Computed properties of LaFeAl2O6 (R3)

The starting structure is that of BiFeO3 (R3c), with half of the Fe replaced by La and Bi replaced by Al in one ordered arrangement.

How was it computed?
The geometry is from r2SCAN (our DFT code, 500 eV cutoff) under symmetry constraints. Values from PBEsol (our DFT code) and the machine-learned potential PET-OMat-S follow a separate relaxation.

Computing times, on virtual CPUs of a shared AMD EPYC server
Method | k-points | One run
r2SCAN (our DFT code) | 6×6×6 | 70 s on 1 CPU
r2SCAN (VASP) | 6×6×6 | not given
PBEsol (our DFT code) | 6×6×6 | 47 s on 1 CPU
rSCAN (VASP) | 6×6×6 | not given
MS-B86bl (VASP) | 6×6×6 | not given
DSH (our DFT code) | 4×4×4 | 1.7 min on 2 CPUs
HSE06 (our DFT code) | 3×3×3 | 59 s on 1 CPU
PET-OMat-S | n/a | under 1 s on 1 CPU
PBEsol+DMFT (w2dynamics) | 8×8×8 | not given
One run is the wall time to compute the 10-atom cell from scratch, at fixed geometry with those k-points, plus any analysis of its bands, orbitals and charges, which differs between methods. One run of DSH (our DFT code) leaves out the run for its permittivity. Semilocal runs correct the energies, forces and stresses of HSE06 (our DFT code) for a coarse k-mesh, and a single run's time leaves them out. DMFT's k-points and times are for primitive cells, which can have fewer atoms, and one run covers its bands and all the iterations of its loop.

r2SCAN often misses the gap of magnetic compounds like this one. Bulk LaFeAl2O6 was computed with parallel spins. At its relaxed geometry under PBEsol, the lower of two antiparallel starts ends about 25 meV per magnetic atom lower, so the moment, gap and stability given are not the ground state's.

Where are the atoms?
The crystal is trigonal (R3). Its primitive cell in fractional coordinates:
a, b, c = 5.346, 5.346, 5.346 Å; α, β, γ = 57.89°, 57.89°, 57.89°
O 0.1519 0.7677 0.3877
O 0.7677 0.3877 0.1519
O 0.3877 0.1519 0.7677
O 0.7187 0.8199 0.29
O 0.8199 0.29 0.7187
O 0.29 0.7187 0.8199
Al 0.5127 0.5127 0.5127
Al 0.0193 0.0193 0.0193
Fe 0.7239 0.7239 0.7239
La 0.2622 0.2622 0.2622

La has 3 O at 2.33 Å; Al has 6 O at 1.88 to 1.96 Å; Fe has 6 O at 2.07 to 2.10 Å.

What does the calculation predict?
Property | r2SCAN | PBEsol | PET-OMat-S
Formation energy (eV/atom) | −2.934 | −2.672 | n/a
Bulk modulus (GPa) | n/a | 192 | 174
Shear modulus (GPa) | n/a | 103 | 99

What is known of its stability?
At 0 K, PBEsol finds no imaginary vibration at the zone centre.